Relaxed structures: RuO2

In RuO2, a fraction x of the Ru atoms was replaced by Ir. Every composition used one cell of 12 atoms with 4 of these sites, and the atoms and the lattice relaxed.

RuO2 (P42/mnm), relaxed in vdW-DF3-opt2 (Quantum ESPRESSO):
{"group": "P4_2/mnm", "cell": {"a": 4.492, "c": 3.117}, "sites": [["O", "4f", 0.1941, 0.8059, 0.5], ["Ru", "2a", 0, 0, 0]]}

RuO2 (P42/mnm), relaxed in r2SCAN+rVV10 (our DFT code):
{"group": "P4_2/mnm", "cell": {"a": 4.465, "c": 3.105}, "sites": [["O", "4f", 0.1945, 0.8055, 0.5], ["Ru", "2a", 0, 0, 0]]}

RuO2 (P42/mnm), relaxed in HSE06 (our DFT code):
{"group": "P4_2/mnm", "cell": {"a": 4.446, "c": 3.096}, "sites": [["O", "4f", 0.1963, 0.8037, 0.5], ["Ru", "2a", 0, 0, 0]]}

RuO2 (P42/mnm), relaxed in HISS (our DFT code):
{"group": "P4_2/mnm", "cell": {"a": 4.429, "c": 3.105}, "sites": [["O", "4f", 0.1999, 0.8001, 0.5], ["Ru", "2a", 0, 0, 0]]}

IrRu3O8 (Immm), relaxed in PBEsol (our DFT code):
{"group": "Immm", "cell": {"a": 6.223, "b": 6.311, "c": 6.314}, "sites": [["Ir", "2a", 0, 0, 0], ["O", "4g", 0, 0.3083, 0], ["O", "4h", 0, 0.1938, 0.5], ["O", "8m", 0.2491, 0.5, 0.3064], ["Ru", "2b", 0, 0.5, 0.5], ["Ru", "4f", 0.2489, 0, 0.5]]}

IrRu3O8 (Immm), relaxed in vdW-DF3-opt2 (Quantum ESPRESSO):
{"group": "Immm", "cell": {"a": 6.273, "b": 6.352, "c": 6.352}, "sites": [["Ir", "2a", 0, 0, 0], ["O", "4i", 0, 0, 0.3087], ["O", "4j", 0, 0.5, 0.194], ["O", "8n", 0.2486, 0.306, 0.5], ["Ru", "2b", 0, 0.5, 0.5], ["Ru", "4f", 0.249, 0.5, 0]]}

IrRu3O8 (Immm), relaxed in r2SCAN+rVV10 (our DFT code):
{"group": "Immm", "cell": {"a": 6.243, "b": 6.313, "c": 6.315}, "sites": [["Ir", "2a", 0, 0, 0], ["O", "4i", 0, 0, 0.3077], ["O", "4j", 0, 0.5, 0.1942], ["O", "8n", 0.2495, 0.3061, 0.5], ["Ru", "2b", 0, 0.5, 0.5], ["Ru", "4f", 0.2491, 0.5, 0]]}

RuIrO4 (I41md), relaxed in PBEsol (our DFT code):
{"group": "I4_1md", "cell": {"a": 6.315, "c": 6.254}, "sites": [["Ir", "4a", 0, 0, 0.249], ["O", "8b", 0, 0.1917, 0.501], ["O", "8b", 0, 0.193, 0.9991], ["Ru", "4a", 0, 0, 0.7509]]}

RuIrO4 (I41md), relaxed in vdW-DF3-opt2 (Quantum ESPRESSO):
{"group": "I4_1md", "cell": {"a": 6.357, "c": 6.304}, "sites": [["Ir", "4a", 0, 0, 0.2491], ["O", "8b", 0, 0.1916, 0.5014], ["O", "8b", 0, 0.1934, 0.9986], ["Ru", "4a", 0, 0, 0.7508]]}

RuIrO4 (I41md), relaxed in LDA (VASP):
{"group": "I4_1md", "cell": {"a": 6.278, "c": 6.24}, "sites": [["Ir", "4a", 0, 0, 0.2492], ["O", "8b", 0, 0.191, 0.5018], ["O", "8b", 0, 0.1931, 0.9982], ["Ru", "4a", 0, 0, 0.7508]]}

RuIrO4 (I41md), relaxed in r2SCAN+rVV10 (our DFT code):
{"group": "I4_1md", "cell": {"a": 6.317, "c": 6.269}, "sites": [["Ir", "4a", 0, 0, 0.249], ["O", "8b", 0, 0.192, 0.5006], ["O", "8b", 0, 0.1933, 0.9994], ["Ru", "4a", 0, 0, 0.7509]]}

RuIrO4 (I41md), relaxed in HSE06 (our DFT code):
{"group": "I4_1md", "cell": {"a": 6.309, "c": 6.223}, "sites": [["Ir", "4a", 0, 0, 0.2492], ["O", "8b", 0, 0.1927, 0.5005], ["O", "8b", 0, 0.1949, 0.9996], ["Ru", "4a", 0, 0, 0.7505]]}

RuIrO4 (I41md), relaxed in HISS (our DFT code):
{"group": "I4_1md", "cell": {"a": 6.29, "c": 6.201}, "sites": [["Ir", "4a", 0, 0, 0.2496], ["O", "8b", 0, 0.1942, 0.4994], ["O", "8b", 0, 0.1978, 0.0008], ["Ru", "4a", 0, 0, 0.7499]]}

Ir3RuO8 (Immm), relaxed in r2SCAN (our DFT code):
{"group": "Immm", "cell": {"a": 6.297, "b": 6.342, "c": 6.344}, "sites": [["Ir", "2c", 0, 0, 0.5], ["Ir", "4e", 0.2489, 0.5, 0.5], ["O", "4i", 0, 0, 0.1918], ["O", "4j", 0, 0.5, 0.307], ["O", "8n", 0.2494, 0.3083, 0], ["Ru", "2d", 0, 0.5, 0]]}

Ir3RuO8 (Immm), relaxed in PBEsol (our DFT code):
{"group": "Immm", "cell": {"a": 6.28, "b": 6.318, "c": 6.322}, "sites": [["Ir", "2c", 0, 0, 0.5], ["Ir", "4e", 0.2489, 0.5, 0.5], ["O", "4i", 0, 0, 0.1916], ["O", "4j", 0, 0.5, 0.3072], ["O", "8n", 0.249, 0.3087, 0], ["Ru", "2d", 0, 0.5, 0]]}

Ir3RuO8 (Immm), relaxed in vdW-DF3-opt2 (Quantum ESPRESSO):
{"group": "Immm", "cell": {"a": 6.331, "b": 6.364, "c": 6.366}, "sites": [["Ir", "2c", 0, 0, 0.5], ["Ir", "4e", 0.249, 0.5, 0.5], ["O", "4i", 0, 0, 0.1917], ["O", "4j", 0, 0.5, 0.3066], ["O", "8n", 0.2486, 0.3089, 0], ["Ru", "2d", 0, 0.5, 0]]}

Ir3RuO8 (Immm), relaxed in r2SCAN+rVV10 (our DFT code):
{"group": "Immm", "cell": {"a": 6.293, "b": 6.321, "c": 6.322}, "sites": [["Ir", "2c", 0, 0, 0.5], ["Ir", "4e", 0.2489, 0.5, 0.5], ["O", "4i", 0, 0, 0.1916], ["O", "4j", 0, 0.5, 0.3071], ["O", "8n", 0.2493, 0.3085, 0], ["Ru", "2d", 0, 0.5, 0]]}

IrO2 (P42/mnm), relaxed in vdW-DF3-opt2 (Quantum ESPRESSO):
{"group": "P4_2/mnm", "cell": {"a": 4.505, "c": 3.179}, "sites": [["Ir", "2a", 0, 0, 0], ["O", "4f", 0.1914, 0.8086, 0.5]]}
